Relaxed structures: Ca2Sn3Al

In Ca2Sn3Al, a fraction x of the Al atoms was replaced by Zn. Every composition used one cell of 12 atoms with 2 of these sites, and the atoms and the lattice relaxed.

Ca2Sn3Al (P1), relaxed in PBEsol (our DFT code):
12
Lattice="5.8533 -2.2928 0.5664 0.8602 2.2846 5.9066 -4.9867 -4.5759 5.3449" pbc="T T T"
Sn -0.619 -2.289 2.37
Ca 2.636 -2.291 2.478
Al 0.457 0 3.557
Sn 2.959 -4.582 4.887
Sn 2.956 -0.006 4.885
Ca -4.834 -4.577 5.471
Sn -1.436 -4.579 5.681
Ca 1.016 -2.293 6.035
Sn 4.414 -2.295 6.245
Ca -2.354 -2.29 7.82
Sn 0.244 -4.582 8.279
Al 1.32 -2.292 9.466

Ca2Sn3Al (P1), relaxed in r2SCAN (our DFT code):
12
Lattice="5.9163 -2.2801 0.5793 0.8738 2.2841 6.0457 -5.0465 -4.5665 5.4646" pbc="T T T"
Sn -0.622 -2.28 2.436
Ca 2.658 -2.282 2.515
Al 0.441 0.002 3.677
Sn 2.985 -4.565 4.95
Sn 2.987 0 4.951
Ca -4.872 -4.566 5.609
Sn -1.452 -4.567 5.813
Ca 1.047 -2.281 6.189
Sn 4.466 -2.282 6.393
Ca -2.386 -2.283 7.98
Sn 0.249 -4.561 8.481
Al 1.313 -2.279 9.722

Ca2Sn3Al (P1), relaxed in HSE06 (our DFT code):
12
Lattice="5.9214 -2.2866 0.5835 0.8776 2.2898 6.0555 -5.0472 -4.5787 5.4708" pbc="T T T"
Sn -0.627 -2.286 2.444
Ca 2.658 -2.288 2.524
Al 0.444 0.003 3.685
Sn 3.007 -4.578 4.962
Sn 3.009 -0.001 4.963
Ca -4.878 -4.578 5.608
Sn -1.453 -4.58 5.817
Ca 1.045 -2.287 6.192
Sn 4.47 -2.289 6.401
Ca -2.388 -2.29 7.996
Sn 0.249 -4.574 8.498
Al 1.32 -2.285 9.74

Ca2Sn3Al (P1), relaxed in HISS (our DFT code):
12
Lattice="5.9042 -2.2686 0.5951 0.8782 2.2663 6.1216 -5.0247 -4.5356 5.5283" pbc="T T T"
Sn -0.606 -2.267 2.479
Ca 2.658 -2.269 2.553
Al 0.433 0.001 3.754
Sn 3.019 -4.538 4.991
Sn 3.018 -0.002 4.99
Ca -4.857 -4.536 5.667
Sn -1.464 -4.537 5.875
Ca 1.046 -2.269 6.261
Sn 4.44 -2.27 6.47
Ca -2.368 -2.269 8.081
Sn 0.273 -4.536 8.601
Al 1.312 -2.268 9.876

Ca2Sn3Al (P1), relaxed in optB88-vdW (SIESTA):
12
Lattice="5.9788 -2.2934 0.6765 0.9732 2.2989 6.1331 -5.0104 -4.5944 5.4539" pbc="T T T"
Sn -0.575 -2.294 2.42
Ca 2.728 -2.296 2.613
Al 0.51 0.002 3.718
Sn 3.065 -4.591 5.051
Sn 3.067 0.002 5.053
Ca -4.846 -4.594 5.589
Sn -1.376 -4.594 5.899
Ca 1.135 -2.294 6.267
Sn 4.605 -2.294 6.577
Ca -2.28 -2.297 8.068
Sn 0.396 -4.589 8.551
Al 1.481 -2.293 9.85

Ca4Sn6AlZn (P1), relaxed in r2SCAN (our DFT code):
12
Lattice="5.8583 -2.31 0.5153 0.7933 2.278 5.9853 -5.0387 -4.5819 5.4893" pbc="T T T"
Ca 0.159 -0.039 0.104
Sn -0.614 -2.255 2.468
Ca 2.612 -2.305 2.484
Zn 0.397 -0.009 3.714
Sn 2.908 -4.591 4.892
Sn 2.956 -0.025 4.86
Sn -1.499 -4.595 5.789
Ca 0.939 -2.274 6.102
Sn 4.331 -2.306 6.292
Ca -2.416 -2.296 7.96
Sn 0.229 -4.66 8.429
Al 1.159 -2.314 9.613

Ca4Sn6AlZn (P1), relaxed in HSE06 (our DFT code):
12
Lattice="5.8565 -2.332 0.523 0.7951 2.2889 6.0007 -5.0266 -4.614 5.5042" pbc="T T T"
Ca 0.157 -0.045 0.101
Sn -0.616 -2.293 2.478
Ca 2.615 -2.33 2.504
Zn 0.389 -0.008 3.713
Sn 2.937 -4.631 4.92
Sn 2.987 -0.029 4.869
Sn -1.497 -4.633 5.808
Ca 0.937 -2.292 6.109
Sn 4.315 -2.326 6.319
Ca -2.404 -2.312 7.99
Sn 0.237 -4.684 8.445
Al 1.169 -2.34 9.654

Ca4Sn6AlZn (P1), relaxed in HISS (our DFT code):
12
Lattice="5.8434 -2.321 0.5292 0.7914 2.2661 6.0414 -5.0086 -4.5804 5.5469" pbc="T T T"
Ca 0.156 -0.048 0.102
Sn -0.599 -2.282 2.505
Ca 2.614 -2.319 2.525
Zn 0.381 -0.011 3.762
Sn 2.949 -4.605 4.933
Sn 2.996 -0.032 4.882
Sn -1.501 -4.603 5.857
Ca 0.933 -2.28 6.15
Sn 4.283 -2.314 6.354
Ca -2.394 -2.298 8.043
Sn 0.253 -4.66 8.519
Al 1.156 -2.332 9.751

Ca4Sn6AlZn (P1), relaxed in optB88-vdW (SIESTA):
12
Lattice="5.9185 -2.3264 0.6091 0.8914 2.2944 6.0413 -5.0009 -4.6152 5.4518" pbc="T T T"
Ca 0.148 -0.048 0.096
Sn -0.574 -2.27 2.447
Ca 2.676 -2.311 2.564
Zn 0.488 -0.01 3.716
Sn 3.037 -0.027 4.95
Sn 2.973 -4.622 4.978
Sn -1.419 -4.619 5.842
Ca 1.025 -2.281 6.148
Sn 4.466 -2.33 6.449
Ca -2.312 -2.324 8.011
Sn 0.378 -4.697 8.455
Al 1.327 -2.331 9.679

Ca2Sn3Zn (P1), relaxed in PBEsol (our DFT code):
12
Lattice="5.7479 -2.3367 0.4493 0.7257 2.2933 5.7625 -4.9886 -4.6265 5.3417" pbc="T T T"
Sn -0.594 -2.331 2.399
Ca 2.586 -2.328 2.4
Zn 0.336 -0.012 3.489
Sn 2.825 -4.649 4.731
Sn 2.808 -0.021 4.717
Ca -4.875 -4.632 5.42
Sn -1.512 -4.632 5.566
Ca 0.857 -2.34 5.855
Sn 4.219 -2.34 6.001
Ca -2.42 -2.327 7.727
Sn 0.148 -4.666 8.176
Zn 1.078 -2.347 9.266

Ca2Sn3Zn (P1), relaxed in r2SCAN (our DFT code):
12
Lattice="5.8178 -2.3448 0.4665 0.7239 2.263 5.9206 -5.0275 -4.5966 5.5072" pbc="T T T"
Sn -0.574 -2.338 2.466
Ca 2.611 -2.327 2.459
Zn 0.312 -0.026 3.649
Sn 2.905 -4.636 4.82
Sn 2.872 -0.034 4.794
Ca -4.907 -4.605 5.581
Sn -1.536 -4.603 5.762
Ca 0.878 -2.347 6.021
Sn 4.248 -2.346 6.202
Ca -2.45 -2.321 7.939
Sn 0.183 -4.677 8.413
Zn 1.069 -2.366 9.596

Ca2Sn3Zn (P1), relaxed in HSE06 (our DFT code) (doubtful: this method may have relaxed the cell to another structure than the given one):
12
Lattice="5.8495 -2.529 0.5042 0.678 2.2103 5.8282 -4.9218 -4.7141 5.537" pbc="T T T"
Ca 0.132 -0.034 0.069
Sn -0.549 -2.484 2.481
Ca 2.65 -2.472 2.485
Zn 0.307 -0.09 3.591
Sn 2.891 -0.144 4.773
Sn 3.015 -4.871 4.879
Sn -1.445 -4.76 5.797
Ca 0.934 -2.55 6.004
Sn 4.28 -2.562 6.195
Ca -2.397 -2.459 7.915
Sn 0.254 -5 8.416
Zn 1.11 -2.607 9.525

Ca2Sn3Zn (P1), relaxed in HISS (our DFT code) (doubtful: this method may have relaxed the cell to another structure than the given one):
12
Lattice="5.8488 -2.6074 0.5192 0.6459 2.1641 5.7899 -4.8588 -4.7436 5.5701" pbc="T T T"
Sn -0.535 -2.536 2.511
Ca 2.66 -2.542 2.491
Zn 0.293 -0.121 3.582
Sn 2.877 -0.196 4.745
Sn 3.049 -4.954 4.895
Ca -4.718 -4.781 5.638
Sn -1.391 -4.825 5.829
Ca 0.959 -2.631 6.008
Sn 4.286 -2.675 6.198
Ca -2.371 -2.528 7.912
Sn 0.283 -5.129 8.45
Zn 1.111 -2.714 9.521
